Computed properties of Cu2ZnSiTe3S (Pc)

This crystal was modelled from Cu2CdSiS4 (Pmn21) by replacing 75% of the S by Te in an ordered pattern, then replacing Cd by Zn.

Method
Structure relaxed by HSE06 in the program VASP. Relaxed separately: r2SCAN (VASP) and the machine-learned potential PET-MAD-S 1.6+D3(BJ).

Computing times, on virtual CPUs of a shared AMD EPYC server
Method | k-points | One run
HSE06 (VASP) | 2×2×2 | 17 min on 16 CPUs
r2SCAN (VASP) | 3×4×4 | 4.2 min on 16 CPUs
PET-MAD-S 1.6+D3(BJ) | n/a | under 1 s on 1 CPU
One run is the wall time to compute the 16-atom cell from scratch, at fixed geometry with those k-points, plus any analysis of its bands, orbitals and charges, which differs between methods. Semilocal runs correct the energies, forces and stresses of HSE06 (VASP) for a coarse k-mesh, and a single run's time leaves them out.

Spin-orbit coupling is left out of the properties listed below, though the crystal holds Te. The formation energy's elemental references include the S8 molecule. The HSE06 k-mesh is coarse, which can put its gap about 0.1 eV off.

Structure
The crystal is monoclinic (Pc). Its primitive cell in extended XYZ format, in Å:
16
Lattice="8.111 0 -0.0456 0 7.1276 0 -0.0365 0 6.8045" pbc="T T T"
Si 0.141 2.304 0.116
Si 4.179 4.823 3.496
Te 0.012 4.701 0.859
Te 4.049 2.426 4.238
Te 8.075 2.238 4.352
Te 4.038 4.889 0.972
Te 2.11 6.079 4.29
Te 6.184 1.048 0.865
S 1.912 1.269 0.832
S 5.949 5.858 4.212
Cu 2.001 6.193 0.081
Cu 2.007 1.301 3.134
Cu 6.045 5.826 6.514
Cu 6.039 0.934 3.461
Zn 7.982 4.712 3.473
Zn 3.945 2.416 0.094

Properties
Property | HSE06 | r2SCAN | PET-MAD-S 1.6+D3(BJ)
Band gap (eV) | 1.27 | 0.66 | n/a
Formation energy (eV/atom) | −0.370 | −0.308 | −0.307
Volume per atom (Å³) | 24.59 | 24.18 | 23.79
Bulk modulus (GPa) | n/a | n/a | 62
Harmonic-mean electron mass (m_e) | n/a | 0.154 | n/a

In HSE06 the gap is direct; the valence edge is mainly Te p and Cu d. PBEsol in the program VASP disagrees on the band gap, giving 0.34 eV.

Stability
At 0 K, PET-MAD-S 1.6+D3(BJ) finds no imaginary vibration in a supercell of 32 atoms.